LaHfNbN3 (P21/m)

The starting structure is a calculated one from the Alexandria database (agm005040312).

How was it computed?
We optimised the atoms and lattice with plane-wave r2SCAN in our DFT code, keeping the symmetry. We then ran the hybrid HSE06 (our DFT code) on the result. For comparison we relaxed it with PBEsol (our DFT code).

Computing times, on virtual CPUs of a shared Intel Xeon server
Method | k-points | One run
r2SCAN (our DFT code) | 6×10×4 | 3 min on 2 CPUs
r2SCAN (VASP) | 6×10×4 | not given
PBEsol (our DFT code) | 6×10×4 | 1.8 min on 2 CPUs
r2SCAN+SOC (our DFT code) | 6×10×4 | 4.3 min on 4 CPUs
HSE06 (our DFT code) | 6×10×4 | 3.5 min on 8 CPUs
HSE03 (our DFT code) | 6×10×4 | 3.4 min on 8 CPUs
One run is the wall time to compute the 12-atom cell from scratch, at fixed geometry with those k-points, plus any analysis of its bands, orbitals and charges, which differs between methods.

HSE06 tends to make a metal's bands too wide and its moments too large, so a GGA is often nearer to measurement. The density of states is a broadened average over interpolated bands, and can be 20% or more from the value at the Fermi level itself.

Where are the atoms?
The crystal is monoclinic (P21/m). Its primitive cell in extended XYZ format, in Å:
12
Lattice="5.7538 0 -0.006 0 3.3127 0 -1.9659 0 8.3507" pbc="T T T"
N -0.9 2.485 5.42
N 4.687 0.828 2.925
N 1.79 2.485 5.393
N 1.998 0.828 2.951
N 4.218 2.485 0.115
N -0.43 0.828 8.23
Nb 0.489 2.485 7.217
Nb 3.299 0.828 1.127
La 0.452 2.485 1.603
La 3.336 0.828 6.742
Hf 3.326 2.485 3.754
Hf 0.462 0.828 4.591

What does the calculation predict?
Property | Method and value
Formation energy (eV/atom) | r2SCAN gives −1.607, PBEsol gives −1.578
Volume per atom (Å³) | r2SCAN gives 13.26, PBEsol gives 12.95
Bulk modulus (GPa) | PBEsol gives 227
Density of states within 0.4 eV of E_F (states/eV per atom) | r2SCAN gives 0.31, HSE06 gives 0.25, PBEsol gives 0.33
Shear modulus (GPa) | PBEsol gives 124
Debye temperature from elasticity (K) | PBEsol gives 506

It has no band gap in r2SCAN. It has none in HSE06 or HSE03 either. The machine-learned potential SevenNet-l3i5 disagrees on the shear modulus, giving 85 GPa.

What is known of its stability?
At 0 K, PBEsol finds no imaginary vibration at the zone centre.